Crystal record: PbRu2SnO6 (P4/mmm)

This crystal was built from PbTi2SnO6 (P4/mmm; itself made from PbTiO3 by substitution) by replacing Ti by Ru.

Structure relaxed by PBEsol in our DFT code. Also run on that structure: the hybrid HSE06 (our DFT code). Relaxed separately: the machine-learned potential PET-OMat-S.

Computing times, on virtual CPUs of a shared Intel Xeon (Granite Rapids) server
Method | k-points | One run
PBEsol (our DFT code) | 8×8×4 | 1.9 min on 1 CPU
r2SCAN+rVV10 (our DFT code) | 8×8×4 | 2 min on 2 CPUs
HSE06 (our DFT code) | 5×5×2 | 3 min on 2 CPUs
PET-OMat-S | n/a | under 1 s on 1 CPU
One run is the wall time to compute the 10-atom cell from scratch, at fixed geometry with those k-points, plus any analysis of its bands, orbitals and charges, which differs between methods.

A machine-learned potential finds that this structure, once disturbed, distorts and gains at least 86 meV per atom. Bulk PbRu2SnO6 was computed with parallel spins. At its relaxed geometry under PBEsol, the lower of two antiparallel starts ends about 15 meV per magnetic atom higher, and no other order was tried.

The crystal is tetragonal (P4/mmm). Its primitive cell in fractional coordinates:
a, b, c = 3.922, 3.922, 7.843 Å; α, β, γ = 90°, 90°, 90°
O 0.5 0.5 0
O 0.5 0 0.7439
O 0 0.5 0.7439
O 0.5 0.5 0.5
O 0.5 0 0.2561
O 0 0.5 0.2561
Ru 0.5 0.5 0.749
Ru 0.5 0.5 0.251
Sn 0 0 0.5
Pb 0 0 0

Formation energy (eV/atom): PBEsol gives −0.937
Spin moment per atom (μB): PBEsol gives 0.32, HSE06 gives 0.40
Volume per atom (Å³): PBEsol gives 12.07, PET-OMat-S gives 12.57
Bulk modulus (GPa): PET-OMat-S gives 160

It has no band gap in PBEsol, and the states at the Fermi level are mainly Ru d and O p. With 11×11×5 k-points in place of 8×8×4, PBEsol gives a spin moment per atom of 0.28 μB. LDA in the program VASP disagrees on the spin moment per atom, giving 0.00 μB.

At 0 K, PET-OMat-S finds it unstable, with imaginary vibration at the zone centre (down to 152i cm⁻¹).